Crystal record: Na2AcYSe4 (P2/m)

The starting structure is a calculated one from the Alexandria database (agm004815630).

Our DFT code relaxed the cell in r2SCAN, with our DFT code's soft PAW datasets, plane waves to 590 eV, Gaussian smearing of 0.02 eV. That geometry also served for the hybrid HSE06 (VASP). A copy was also relaxed with PBEsol (our DFT code).

Computing times, on virtual CPUs of a shared AMD EPYC server
Method | k-points | One run
r2SCAN (our DFT code) | 4×6×4 | 1.8 min on 1 CPU
PBEsol (our DFT code) | 4×6×4 | 74 s on 1 CPU
r2SCAN+SOC (our DFT code) | 4×6×4 | 2.7 min on 2 CPUs
mTASK (VASP) | 4×6×4 | not given
HSE06 (VASP) | 2×3×2 | not given
DD-RSH-CAM (our DFT code) | 2×3×2 | 2 min on 1 CPU
One run is the wall time to compute the 8-atom cell from scratch, at fixed geometry with those k-points, plus any analysis of its bands, orbitals and charges, which differs between methods. One run of DD-RSH-CAM (our DFT code) leaves out the run for its permittivity.

Spin-orbit coupling is left out of the properties listed below, though the crystal holds Ac.

{"space_group": "P2/m (No. 10)", "abc_angstrom": [7.39, 4.318, 7.503], "angles": [90, 109.75, 90], "sites": [["Na", "1a", 0, 0, 0], ["Na", "1f", 0, 0.5, 0.5], ["Se", "2m", 0.7337, 0, 0.2288], ["Se", "2n", 0.2578, 0.5, 0.2337], ["Y", "1e", 0.5, 0.5, 0], ["Ac", "1g", 0.5, 0, 0.5]]}

Na has 6 Se at 3.02 to 3.19 Å; Ac has 6 Se at 3.07 to 3.08 Å; Y has 6 Se at 2.90 to 2.93 Å.

At 0 K, r2SCAN finds no imaginary vibration at the zone centre.

Property | Method and value
Band gap (eV) | r2SCAN gives 2.49, HSE06 gives 2.92, PBEsol gives 1.96
Formation energy (eV/atom) | r2SCAN gives −1.984, PBEsol gives −1.686
Volume per atom (Å³) | r2SCAN gives 28.17, PBEsol gives 27.34
Mean static permittivity | r2SCAN gives 14.2, PBEsol gives 15.3
Bulk modulus (GPa) | PBEsol gives 37
Harmonic-mean hole mass (m_e) | r2SCAN gives 0.63, PBEsol gives 0.51

In r2SCAN the gap is nearly direct; the valence edge is mainly Se p; the conduction edge is mainly Y d and Ac d. mTASK in the program VASP disagrees on the harmonic-mean hole mass, giving 0.84 m_e.